Relaxed structures: CoSe

In CoSe, one Se atom in 15 was replaced by P or Bi. All runs used one cell of 30 atoms, in which the atoms and the lattice relaxed.

CoSe (R3m), relaxed in r2SCAN:
{"group": "R3m", "cell": {"a": 9.858, "c": 3.264}, "sites": [["Co", "9b", 0.1656, 0.0828, 0.9999], ["Se", "9b", 0.1049, 0.5524, 0.1949]]}

CoSe (R3m), relaxed in PBEsol:
{"group": "R3m", "cell": {"a": 9.763, "c": 3.207}, "sites": [["Co", "9b", 0.1667, 0.0834, 0.0015], ["Se", "9b", 0.1038, 0.5519, 0.1933]]}

CoSe (R3m), relaxed in HSE06:
{"group": "R3m", "cell": {"a": 9.899, "c": 3.254}, "sites": [["Co", "9b", 0.1665, 0.0832, 0.002], ["Se", "9b", 0.1057, 0.5528, 0.1927]]}

P substituting for Se in CoSe (R3m), 1 in 15, relaxed in r2SCAN:
30
Lattice="4.9655 2.8372 -5.4021 -4.89 2.8232 -5.3389 -0.0257 5.7188 5.4021" pbc="T T T"
Co 0.018 4.26 -7.51
Co -1.264 6.434 -7.498
Co 1.26 6.41 -7.51
Se -1.609 4.64 -5.78
Se 1.714 4.715 -5.768
Se 0.117 7.63 -5.78
Co 3.736 3.547 -5.455
Co -3.633 3.517 -5.306
Co 0.078 9.944 -5.306
Co -1.213 6.404 -4.329
Co 0.063 4.266 -4.146
Co 1.277 6.368 -4.146
P 1.743 4.697 -2.617
Se -1.723 4.801 -2.573
Se -0.079 7.648 -2.573
Se 0.121 1.932 -1.536
Se 3.328 7.485 -1.536
Se -3.201 7.552 -1.44
Co 0.132 4.231 -1.277
Co 1.341 6.326 -1.277
Co -1.163 6.375 -1.006
Se 1.663 4.744 0.534
Se -1.744 4.781 0.727
Se -0.072 7.676 0.727
Se -0.103 1.968 1.702
Se 3.184 7.661 1.702
Se -3.241 7.575 1.817
Co -0.012 4.289 2.127
Co 1.22 6.422 2.127
Co -1.25 6.426 2.255

P substituting for Se in CoSe (R3m), 1 in 15, relaxed in PBEsol:
30
Lattice="4.9276 2.8301 -5.2043 -4.8879 2.8221 -5.1727 -0.0129 5.6824 5.2043" pbc="T T T"
Co -0.005 4.216 -7.356
Co 1.261 6.408 -7.356
Co -1.294 6.422 -7.117
Se -1.595 4.558 -5.597
Se 1.661 4.716 -5.602
Se 0.17 7.615 -5.597
Co 3.664 3.56 -5.323
Co -3.625 3.521 -5.047
Co 0.053 9.891 -5.047
Co -1.252 6.398 -4.292
Co 0.052 4.226 -3.948
Co 1.28 6.355 -3.948
Se 3.141 2.014 -3.558
Se 4.741 4.785 -3.558
P 1.749 4.665 -2.496
Se -1.75 4.801 -2.539
Se -0.118 7.628 -2.539
Se 0.146 1.95 -1.471
Se 3.299 7.411 -1.471
Se -3.22 7.534 -1.412
Co 0.057 4.226 -1.228
Co 1.283 6.35 -1.228
Co -1.227 6.383 -0.979
Se 1.662 4.715 0.513
Se -1.701 4.698 0.642
Se -0.005 7.636 0.642
Se -3.156 7.497 1.717
Co 0.002 4.238 2.066
Co 1.246 6.392 2.066
Co -1.206 6.372 2.166

P substituting for Se in CoSe (R3m), 1 in 15, relaxed in HSE06:
30
Lattice="4.9701 2.8432 -5.4171 -4.9066 2.8328 -5.3629 -0.0228 5.7258 5.4171" pbc="T T T"
Co -1.309 6.468 -7.56
Co 0.018 4.279 -7.52
Co 1.25 6.414 -7.52
Se -1.662 4.724 -5.856
Se 0.025 7.646 -5.856
Se 1.73 4.714 -5.799
Co 3.753 3.546 -5.465
Co -3.669 3.528 -5.343
Co 0.058 9.982 -5.343
Co -1.183 6.396 -4.304
Co 0.067 4.279 -4.211
Co 1.275 6.372 -4.211
Se -1.7 4.788 -2.587
P 1.665 4.751 -2.635
Se -0.049 7.647 -2.587
Se 0.124 1.927 -1.571
Se 3.341 7.498 -1.571
Se -3.203 7.562 -1.465
Co 0.114 4.241 -1.182
Co 1.331 6.35 -1.182
Co -1.148 6.375 -1.01
Se 1.705 4.728 0.545
Se -1.737 4.797 0.726
Se -0.075 7.674 0.726
Se -0.077 1.962 1.707
Se 3.21 7.654 1.707
Se -3.26 7.595 1.811
Co -0.001 4.292 2.15
Co 1.23 6.424 2.15
Co -1.266 6.443 2.277

Bi substituting for Se in CoSe (R3m), 1 in 15, relaxed in r2SCAN:
30
Lattice="4.9616 2.8167 -5.447 -5.0224 2.8997 -5.459 -0.0414 5.7052 5.447" pbc="T T T"
Co 0.034 4.236 -7.619
Co -1.149 6.345 -7.635
Co 1.268 6.374 -7.619
Se 1.671 4.716 -5.933
Se -1.84 4.859 -5.918
Se -0.208 7.686 -5.918
Co -3.801 3.622 -5.475
Co -0.117 10.003 -5.475
Co 3.72 3.533 -5.421
Co -0.125 4.292 -4.507
Co 1.141 6.484 -4.507
Co -1.323 6.445 -4.318
Se -4.941 4.84 -3.722
Se -1.742 10.381 -3.722
Bi 1.741 4.676 -2.697
Se -1.655 4.646 -2.633
Se 0.069 7.633 -2.633
Se -3.374 7.629 -1.588
Se -0.02 1.976 -1.508
Se 3.199 7.551 -1.508
Co -1.301 6.432 -1.151
Co -0.101 4.282 -0.964
Co 1.162 6.468 -0.964
Se -1.82 4.838 0.646
Se -0.18 7.679 0.646
Se 1.647 4.73 0.652
Se -3.34 7.609 1.724
Co -0.055 4.292 2.145
Co 1.176 6.424 2.145
Co -1.305 6.435 2.223

Bi substituting for Se in CoSe (R3m), 1 in 15, relaxed in PBEsol:
30
Lattice="4.9322 2.8067 -5.2654 -5.0052 2.8898 -5.2883 -0.0354 5.6748 5.2654" pbc="T T T"
Co -1.185 6.338 -7.447
Co 0.005 4.213 -7.277
Co 1.251 6.371 -7.277
Se 1.722 4.66 -5.712
Se -1.862 4.869 -5.748
Se -0.251 7.66 -5.748
Co -3.766 3.611 -5.313
Co -0.114 9.938 -5.313
Co 3.717 3.508 -5.193
Co -0.14 4.242 -4.441
Co 1.153 6.482 -4.441
Co -1.337 6.426 -4.084
Se -4.861 4.832 -3.606
Se -1.719 10.275 -3.606
Se -1.632 4.579 -2.554
Bi 1.702 4.672 -2.618
Se 0.116 7.606 -2.554
Se -3.358 7.593 -1.578
Se -0.017 1.973 -1.469
Se 3.18 7.51 -1.469
Co -1.338 6.427 -1.222
Co -0.11 4.233 -0.836
Co 1.176 6.46 -0.836
Se 1.688 4.68 0.626
Se -1.843 4.859 0.592
Se -0.233 7.648 0.592
Se -3.344 7.585 1.669
Co -0.064 4.25 2.015
Co 1.184 6.412 2.015
Co -1.336 6.425 2.177

Bi substituting for Se in CoSe (R3m), 1 in 15, relaxed in HSE06:
30
Lattice="4.9845 2.8302 -5.4264 -5.047 2.9139 -5.4395 -0.0413 5.7318 5.4264" pbc="T T T"
Co 0.008 4.259 -7.577
Co -1.187 6.393 -7.631
Co 1.259 6.426 -7.577
Se 1.683 4.736 -5.905
Se -1.841 4.892 -5.924
Se -0.214 7.71 -5.924
Co -3.822 3.636 -5.452
Co -0.117 10.054 -5.452
Co 3.74 3.549 -5.413
Co -0.119 4.304 -4.468
Co 1.156 6.513 -4.468
Co -1.318 6.469 -4.304
Se -4.961 4.861 -3.716
Se -1.747 10.428 -3.716
Bi 1.734 4.707 -2.694
Se -1.665 4.671 -2.628
Se 0.066 7.668 -2.628
Se -3.386 7.663 -1.585
Se 0.002 1.976 -1.526
Se 3.233 7.572 -1.526
Co -1.291 6.453 -1.114
Co -0.091 4.285 -0.974
Co 1.187 6.498 -0.974
Se 1.662 4.749 0.642
Se -1.828 4.883 0.654
Se -0.2 7.704 0.654
Se -3.367 7.652 1.728
Co -0.063 4.31 2.155
Co -1.332 6.477 2.236
Co 1.18 6.461 2.155
